Crystal record: NbW2Mo2Si10 (Fmmm)

The starting structure is that of WSi2 (I4/mmm), with 1/5 of the W replaced by Nb and 2/5 of the W replaced by Mo in one ordered arrangement.

How was it computed?
We optimised the atoms and lattice with plane-wave PBEsol in VASP, keeping the symmetry. For comparison we relaxed it with the machine-learned potential PET-OMAD-S.

Computing times, on virtual CPUs of a shared server
Method | k-points | One run
PBEsol (VASP) | 8×8×8 | 3.5 min on 6 CPUs
PET-OMAD-S | n/a | under 1 s on 1 CPU
One run is the wall time to compute the 15-atom cell from scratch, at fixed geometry with those k-points, plus any analysis of its bands, orbitals and charges, which differs between methods.

The density of states is a broadened average over interpolated bands, and can be 20% or more from the value at the Fermi level itself.

What does the calculation predict?
Property | Method and value
Formation energy (eV/atom) | PBEsol gives −0.535, PET-OMAD-S gives −0.530
Volume per atom (Å³) | PBEsol gives 13.54, PET-OMAD-S gives 13.53
Bulk modulus (GPa) | PET-OMAD-S gives 198
Density of states within 0.4 eV of E_F (states/eV per atom) | PBEsol gives 0.21

It has no band gap in PBEsol, and the states at the Fermi level are mainly W d, Mo d and Nb d.

What is known of its stability?
At 0 K, PET-OMAD-S finds no imaginary vibration in a supercell of 60 atoms.

Where are the atoms?
data_NbW2Mo2Si10
_symmetry_space_group_name_H-M 'Fmmm'
_symmetry_Int_Tables_number 69
_cell_length_a 4.54
_cell_length_b 7.887
_cell_length_c 22.683
_cell_angle_alpha 90
_cell_angle_beta 90
_cell_angle_gamma 90
loop_
_atom_site_label
_atom_site_fract_x
_atom_site_fract_y
_atom_site_fract_z
Si1 0 0.1655 0.2997
Si2 0 0.1659 0.1007
Si3 0 0.3336 0
Nb1 0 0 0
Mo1 0 0 0.2007
W1 0 0 0.3987